Crystal record: Cd2SnGeP3As (Pc)

Cd2SnGeP3As was modelled from Cd2Ge2P3As (C2) by replacing 50% of the Ge by Sn in an ordered pattern, then rearranging the Ge and Cd atoms into a pattern of space group Pc.

How was it computed?
The geometry is from r2SCAN (VASP, 500 eV cutoff) under symmetry constraints. Values from PBEsol (VASP) and the machine-learned potential MACE-MPA-0 follow a separate relaxation.

Computing times, on virtual CPUs of a shared Intel Xeon server
Method | k-points | One run
r2SCAN (VASP) | 5×5×4 | not given
r2SCAN (GPAW) | 5×5×4 | 11 min on 8 CPUs
PBEsol (VASP) | 5×5×4 | not given
OFR2 (VASP) | 5×5×4 | not given
CAM-B3LYP (VASP) | 3×3×2 | not given
HSE06 (VASP) | 3×3×2 | not given
MACE-MPA-0 | n/a | under 1 s on 1 CPU
One run is the wall time to compute the 16-atom cell from scratch, at fixed geometry with those k-points, plus any analysis of its bands, orbitals and charges, which differs between methods.

The formation energy's elemental references include orthorhombic P.

Where are the atoms?
The crystal is monoclinic (Pc). Its primitive cell in POSCAR format:
Cd2SnGeP3As
1.0
-6.4907 -2.8956 -0.1023
-3.7662 2.9296 -5.2933
2.7119 -5.8954 -5.1925
P Sn Ge Cd As
6 2 2 4 2
Direct
0.6364 0.3739 0.099
0.1364 0.8739 0.6296
0.6163 0.8486 0.8646
0.1462 0.374 0.3554
0.1163 0.3486 0.864
0.6462 0.874 0.3732
0.2607 0.4861 0.1047
0.7607 0.9861 0.6239
0.7492 0.4819 0.8668
0.2492 0.9819 0.8618
0.272 0.0009 0.3761
0.2456 0.4949 0.6171
0.7456 0.9949 0.1115
0.772 0.5009 0.3525
0.1382 0.8725 0.1074
0.6382 0.3725 0.6212

What does the calculation predict?
Formation energy (eV/atom): r2SCAN gives −0.113, PBEsol gives −0.035, MACE-MPA-0 gives −0.068
Volume per atom (Å³): r2SCAN gives 24.88, PBEsol gives 24.49, MACE-MPA-0 gives 25.82
Bulk modulus (GPa): MACE-MPA-0 gives 55

It has no band gap in r2SCAN.

What is known of its stability?
At 0 K, MACE-MPA-0 finds no imaginary vibration at the zone centre. In r2SCAN another ordering, of space group P1, lies 49 meV/atom lower.